Relaxed structures: GaBr2I

Hydrostatic pressure was applied to GaBr2I. The atoms and the lattice relaxed at each pressure.

GaBr2I (P-1), relaxed in rVV10 (our DFT code):
{"group": "P-1", "cell": {"a": 6.833, "b": 6.961, "c": 7.651, "alpha": 90.97, "beta": 116.36, "gamma": 117.85}, "sites": [["Br", "2i", 0.1418, 0.3976, 0.7568], ["Br", "2i", 0.4792, 0.0623, 0.7543], ["Ga", "2i", 0.3949, 0.3426, 0.6594], ["I", "2i", 0.1752, 0.2637, 0.2481]]}

GaBr2I (P-1), relaxed in r2SCAN+D3(BJ) (our DFT code):
{"group": "P-1", "cell": {"a": 6.908, "b": 7.072, "c": 7.653, "alpha": 90.6, "beta": 116.04, "gamma": 118.33}, "sites": [["Br", "2i", 0.1511, 0.3983, 0.753], ["Br", "2i", 0.4826, 0.0795, 0.7542], ["Ga", "2i", 0.3972, 0.3472, 0.6574], ["I", "2i", 0.1857, 0.2692, 0.2559]]}

GaBr2I (P-1), relaxed in LDA (GPAW):
{"group": "P-1", "cell": {"a": 6.646, "b": 6.83, "c": 7.403, "alpha": 91.12, "beta": 116.03, "gamma": 118.36}, "sites": [["Br", "2i", 0.1413, 0.3962, 0.7644], ["Br", "2i", 0.4781, 0.0612, 0.755], ["Ga", "2i", 0.3975, 0.3453, 0.6615], ["I", "2i", 0.1703, 0.2612, 0.2481]]}

GaBr2I (P-1), relaxed in BEEF-vdW (VASP):
{"group": "P-1", "cell": {"a": 7.261, "b": 7.486, "c": 8.036, "alpha": 89.78, "beta": 64.51, "gamma": 61.87}, "sites": [["Br", "2i", 0.1519, 0.6077, 0.2601], ["Br", "2i", 0.4907, 0.9005, 0.244], ["Ga", "2i", 0.3966, 0.6509, 0.3475], ["I", "2i", 0.2077, 0.7197, 0.7324]]}

GaBr2I (P-1), relaxed in r2SCAN+rVV10 (our DFT code):
{"group": "P-1", "cell": {"a": 6.861, "b": 7.003, "c": 7.618, "alpha": 90.72, "beta": 116.18, "gamma": 118.32}, "sites": [["Br", "2i", 0.1503, 0.3993, 0.7546], ["Br", "2i", 0.4817, 0.075, 0.7537], ["Ga", "2i", 0.3971, 0.3465, 0.6579], ["I", "2i", 0.1817, 0.2667, 0.2538]]}

GaBr2I (P-1), at 2 GPa, relaxed in HSE06+D3 (VASP):
{"group": "P-1", "cell": {"a": 6.671, "b": 6.735, "c": 7.424, "alpha": 64.28, "beta": 63.52, "gamma": 62.2}, "sites": [["Br", "2i", 0.2725, 0.0577, 0.2479], ["Br", "2i", 0.3883, 0.5998, 0.7578], ["Ga", "2i", 0.2619, 0.3431, 0.3404], ["I", "2i", 0.0754, 0.263, 0.7529]]}

GaBr2I (P-1), at 2 GPa, relaxed in rVV10 (our DFT code):
{"group": "P-1", "cell": {"a": 6.639, "b": 6.646, "c": 7.376, "alpha": 64.05, "beta": 64.11, "gamma": 62.06}, "sites": [["Br", "2i", 0.0396, 0.2728, 0.25], ["Br", "2i", 0.4017, 0.6203, 0.2363], ["Ga", "2i", 0.3392, 0.2646, 0.3371], ["I", "2i", 0.256, 0.0839, 0.7594]]}

GaBr2I (P-1), at 2 GPa, relaxed in LDA (GPAW):
{"group": "P-1", "cell": {"a": 6.486, "b": 6.488, "c": 7.202, "alpha": 63.68, "beta": 63.49, "gamma": 61.69}, "sites": [["Br", "2i", 0.0357, 0.2728, 0.2508], ["Br", "2i", 0.403, 0.6255, 0.2287], ["Ga", "2i", 0.3426, 0.2631, 0.3332], ["I", "2i", 0.252, 0.0907, 0.7585]]}

GaBr2I (P-1), at 2 GPa, relaxed in BEEF-vdW (VASP):
{"group": "P-1", "cell": {"a": 6.821, "b": 6.923, "c": 7.596, "alpha": 90.93, "beta": 116.35, "gamma": 117.98}, "sites": [["Br", "2i", 0.146, 0.4012, 0.7569], ["Br", "2i", 0.4764, 0.0632, 0.7518], ["Ga", "2i", 0.394, 0.3434, 0.6574], ["I", "2i", 0.1768, 0.2649, 0.2486]]}

GaBr2I (P-1), at 2 GPa, relaxed in r2SCAN+rVV10 (our DFT code):
{"group": "P-1", "cell": {"a": 6.624, "b": 6.642, "c": 7.358, "alpha": 63.84, "beta": 63.68, "gamma": 61.77}, "sites": [["Br", "2i", 0.271, 0.0513, 0.2493], ["Br", "2i", 0.3866, 0.5969, 0.762], ["Ga", "2i", 0.2623, 0.3426, 0.3384], ["I", "2i", 0.0824, 0.2573, 0.7552]]}

GaBr2I (P-1), at 4 GPa, relaxed in HSE06+D3 (VASP):
{"group": "P-1", "cell": {"a": 6.509, "b": 6.517, "c": 7.212, "alpha": 63.87, "beta": 63.85, "gamma": 61.99}, "sites": [["Br", "2i", 0.0426, 0.2709, 0.25], ["Br", "2i", 0.403, 0.6183, 0.2352], ["Ga", "2i", 0.3423, 0.2625, 0.3355], ["I", "2i", 0.255, 0.0856, 0.7577]]}

GaBr2I (P-1), at 4 GPa, relaxed in rVV10 (our DFT code):
{"group": "P-1", "cell": {"a": 6.473, "b": 6.537, "c": 7.213, "alpha": 64.19, "beta": 63.89, "gamma": 61.86}, "sites": [["Br", "2i", 0.0273, 0.2704, 0.2525], ["Br", "2i", 0.4027, 0.6241, 0.2321], ["Ga", "2i", 0.3377, 0.2646, 0.3336], ["I", "2i", 0.2519, 0.0913, 0.7624]]}

GaBr2I (P-1), at 4 GPa, relaxed in r2SCAN+D3(BJ) (our DFT code):
{"group": "P-1", "cell": {"a": 6.483, "b": 6.51, "c": 7.203, "alpha": 63.85, "beta": 63.63, "gamma": 61.68}, "sites": [["Br", "2i", 0.0406, 0.2695, 0.2509], ["Br", "2i", 0.4044, 0.618, 0.234], ["Ga", "2i", 0.3414, 0.2627, 0.3354], ["I", "2i", 0.253, 0.0885, 0.7585]]}

GaBr2I (P-1), at 4 GPa, relaxed in LDA (GPAW):
{"group": "P-1", "cell": {"a": 6.33, "b": 6.392, "c": 7.022, "alpha": 90.9, "beta": 116.47, "gamma": 118.47}, "sites": [["Br", "2i", 0.2772, 0.7307, 0.2538], ["Br", "2i", 0.3708, 0.6291, 0.7768], ["Ga", "2i", 0.3309, 0.2628, 0.6744], ["I", "2i", 0.0055, 0.8992, 0.7596]]}

GaBr2I (P-1), at 4 GPa, relaxed in BEEF-vdW (VASP):
{"group": "P-1", "cell": {"a": 6.621, "b": 6.623, "c": 7.355, "alpha": 63.86, "beta": 63.84, "gamma": 61.85}, "sites": [["Br", "2i", 0.0434, 0.2723, 0.2501], ["Br", "2i", 0.401, 0.6186, 0.2364], ["Ga", "2i", 0.3398, 0.2633, 0.339], ["I", "2i", 0.256, 0.0835, 0.7584]]}

GaBr2I (P-1), at 4 GPa, relaxed in r2SCAN+rVV10 (our DFT code):
{"group": "P-1", "cell": {"a": 6.466, "b": 6.501, "c": 7.19, "alpha": 63.84, "beta": 63.58, "gamma": 61.63}, "sites": [["Br", "2i", 0.0388, 0.2692, 0.2514], ["Br", "2i", 0.4047, 0.6187, 0.2333], ["Ga", "2i", 0.3411, 0.263, 0.3348], ["I", "2i", 0.2523, 0.0896, 0.7588]]}

GaBr2I (P-1), at 6 GPa, relaxed in HSE06+D3 (VASP):
{"group": "P-1", "cell": {"a": 6.367, "b": 6.42, "c": 7.076, "alpha": 63.88, "beta": 63.45, "gamma": 61.78}, "sites": [["Br", "2i", 0.0324, 0.2688, 0.252], ["Br", "2i", 0.4048, 0.6226, 0.2301], ["Ga", "2i", 0.3426, 0.2627, 0.3302], ["I", "2i", 0.2497, 0.0936, 0.7597]]}

GaBr2I (P-1), at 6 GPa, relaxed in rVV10 (our DFT code):
{"group": "P-1", "cell": {"a": 6.361, "b": 6.456, "c": 7.1, "alpha": 64.11, "beta": 63.55, "gamma": 61.67}, "sites": [["Br", "2i", 0.019, 0.2683, 0.2544], ["Br", "2i", 0.4035, 0.6274, 0.2285], ["Ga", "2i", 0.3375, 0.2644, 0.3293], ["I", "2i", 0.2483, 0.0977, 0.7634]]}

GaBr2I (P-1), at 6 GPa, relaxed in r2SCAN+D3(BJ) (our DFT code):
{"group": "P-1", "cell": {"a": 6.358, "b": 6.42, "c": 7.081, "alpha": 90.75, "beta": 116.65, "gamma": 118.49}, "sites": [["Br", "2i", 0.2844, 0.7324, 0.2528], ["Br", "2i", 0.3644, 0.622, 0.77], ["Ga", "2i", 0.3276, 0.263, 0.6688], ["I", "2i", 0.009, 0.9051, 0.7601]]}

GaBr2I (P-1), at 6 GPa, relaxed in LDA (GPAW):
{"group": "P-1", "cell": {"a": 6.256, "b": 6.396, "c": 6.702, "alpha": 91.39, "beta": 116.3, "gamma": 118.58}, "sites": [["Br", "2i", 0.2744, 0.7404, 0.2604], ["Br", "2i", 0.368, 0.6268, 0.7884], ["Ga", "2i", 0.3566, 0.2572, 0.7343], ["I", "2i", 0.0294, 0.1332, 0.2601]]}

GaBr2I (P-1), at 6 GPa, relaxed in BEEF-vdW (VASP):
{"group": "P-1", "cell": {"a": 6.451, "b": 6.506, "c": 7.193, "alpha": 63.95, "beta": 63.51, "gamma": 61.69}, "sites": [["Br", "2i", 0.031, 0.2689, 0.2523], ["Br", "2i", 0.4027, 0.6225, 0.2314], ["Ga", "2i", 0.3399, 0.2623, 0.3331], ["I", "2i", 0.2505, 0.0931, 0.7606]]}

GaBr2I (P-1), at 6 GPa, relaxed in r2SCAN+rVV10 (our DFT code):
{"group": "P-1", "cell": {"a": 6.347, "b": 6.414, "c": 7.066, "alpha": 90.75, "beta": 116.6, "gamma": 118.53}, "sites": [["Br", "2i", 0.2833, 0.7327, 0.2532], ["Br", "2i", 0.3648, 0.6226, 0.7706], ["Ga", "2i", 0.3285, 0.2632, 0.6694], ["I", "2i", 0.0088, 0.9042, 0.7602]]}

GaBr2I (P-1), at 8 GPa, relaxed in HSE06+D3 (VASP):
{"group": "P-1", "cell": {"a": 6.268, "b": 6.344, "c": 6.942, "alpha": 90.86, "beta": 116.48, "gamma": 118.44}, "sites": [["Br", "2i", 0.2791, 0.7336, 0.2538], ["Br", "2i", 0.3675, 0.6264, 0.7746], ["Ga", "2i", 0.3321, 0.2627, 0.6771], ["I", "2i", 0.0037, 0.8982, 0.7592]]}

GaBr2I (P-1), at 8 GPa, relaxed in rVV10 (our DFT code):
{"group": "P-1", "cell": {"a": 6.277, "b": 6.391, "c": 6.982, "alpha": 90.79, "beta": 116.31, "gamma": 118.51}, "sites": [["Br", "2i", 0.2687, 0.734, 0.2559], ["Br", "2i", 0.3702, 0.6302, 0.7749], ["Ga", "2i", 0.3376, 0.264, 0.6763], ["I", "2i", 0.0075, 0.8956, 0.7628]]}

GaBr2I (P-1), at 8 GPa, relaxed in r2SCAN+D3(BJ) (our DFT code):
{"group": "P-1", "cell": {"a": 6.266, "b": 6.351, "c": 6.948, "alpha": 90.81, "beta": 116.34, "gamma": 118.64}, "sites": [["Br", "2i", 0.279, 0.7344, 0.2544], ["Br", "2i", 0.3667, 0.6252, 0.7737], ["Ga", "2i", 0.3321, 0.263, 0.6741], ["I", "2i", 0.0055, 0.8987, 0.7601]]}

GaBr2I (P-1), at 8 GPa, relaxed in LDA (GPAW):
{"group": "P-1", "cell": {"a": 6.179, "b": 6.33, "c": 6.598, "alpha": 91.28, "beta": 116.2, "gamma": 118.66}, "sites": [["Br", "2i", 0.2691, 0.7425, 0.2613], ["Br", "2i", 0.3682, 0.6288, 0.7877], ["Ga", "2i", 0.3612, 0.2565, 0.7391], ["I", "2i", 0.0331, 0.1379, 0.2608]]}

GaBr2I (P-1), at 8 GPa, relaxed in BEEF-vdW (VASP):
{"group": "P-1", "cell": {"a": 6.335, "b": 6.424, "c": 7.063, "alpha": 90.82, "beta": 116.41, "gamma": 118.46}, "sites": [["Br", "2i", 0.276, 0.7329, 0.2541], ["Br", "2i", 0.3689, 0.626, 0.7718], ["Ga", "2i", 0.3313, 0.2625, 0.6692], ["I", "2i", 0.0104, 0.9017, 0.7624]]}

GaBr2I (P-1), at 8 GPa, relaxed in r2SCAN+rVV10 (our DFT code):
{"group": "P-1", "cell": {"a": 6.258, "b": 6.348, "c": 6.933, "alpha": 90.84, "beta": 116.25, "gamma": 118.68}, "sites": [["Br", "2i", 0.2781, 0.7348, 0.2547], ["Br", "2i", 0.3671, 0.6257, 0.7742], ["Ga", "2i", 0.333, 0.2631, 0.675], ["I", "2i", 0.005, 0.8976, 0.76]]}
